Relaxed structures: In5As4Sb

In In5As4Sb, every In atom was replaced by Al or Ga. Each began in the structure of In5As4Sb, and the atoms and the lattice relaxed within its symmetry.

In5As4Sb (R-3m), relaxed in PBEsol (VASP):
{"group": "R-3m", "cell": {"a": 4.029, "c": 50.331}, "sites": [["As", "6c", 0, 0, 0.0974], ["As", "6c", 0, 0, 0.301], ["In", "3a", 0, 0, 0], ["In", "6c", 0, 0, 0.2056], ["In", "6c", 0, 0, 0.3974], ["Sb", "3b", 0, 0, 0.5]]}

Al5As4Sb (R-3m), relaxed in PBEsol (VASP):
{"group": "R-3m", "cell": {"a": 3.726, "c": 47.743}, "sites": [["Al", "3a", 0, 0, 0], ["Al", "6c", 0, 0, 0.208], ["Al", "6c", 0, 0, 0.3962], ["As", "6c", 0, 0, 0.0964], ["As", "6c", 0, 0, 0.3013], ["Sb", "3b", 0, 0, 0.5]]}

Ga5As4Sb (R-3m), unstable to distortion according to a learned potential, relaxed in PBEsol (VASP):
{"group": "R-3m", "cell": {"a": 3.754, "c": 48.154}, "sites": [["As", "6c", 0, 0, 0.0973], ["As", "6c", 0, 0, 0.3012], ["Ga", "3a", 0, 0, 0], ["Ga", "6c", 0, 0, 0.2073], ["Ga", "6c", 0, 0, 0.3964], ["Sb", "3b", 0, 0, 0.5]]}

Ga5As4Sb (R-3m), held on the lattice of In5As4Sb, relaxed in r2SCAN (VASP):
{"group": "R-3m", "cell": {"a": 4.048, "c": 50.818}, "sites": [["As", "6c", 0, 0, 0.1063], ["As", "6c", 0, 0, 0.2958], ["Ga", "3a", 0, 0, 0], ["Ga", "6c", 0, 0, 0.207], ["Ga", "6c", 0, 0, 0.3905], ["Sb", "3b", 0, 0, 0.5]]}

Ga5As4Sb (R-3m), held on the lattice of In5As4Sb, relaxed in PBEsol (VASP):
{"group": "R-3m", "cell": {"a": 4.028, "c": 50.331}, "sites": [["As", "6c", 0, 0, 0.104], ["As", "6c", 0, 0, 0.2974], ["Ga", "3a", 0, 0, 0], ["Ga", "6c", 0, 0, 0.2079], ["Ga", "6c", 0, 0, 0.3916], ["Sb", "3b", 0, 0, 0.5]]}
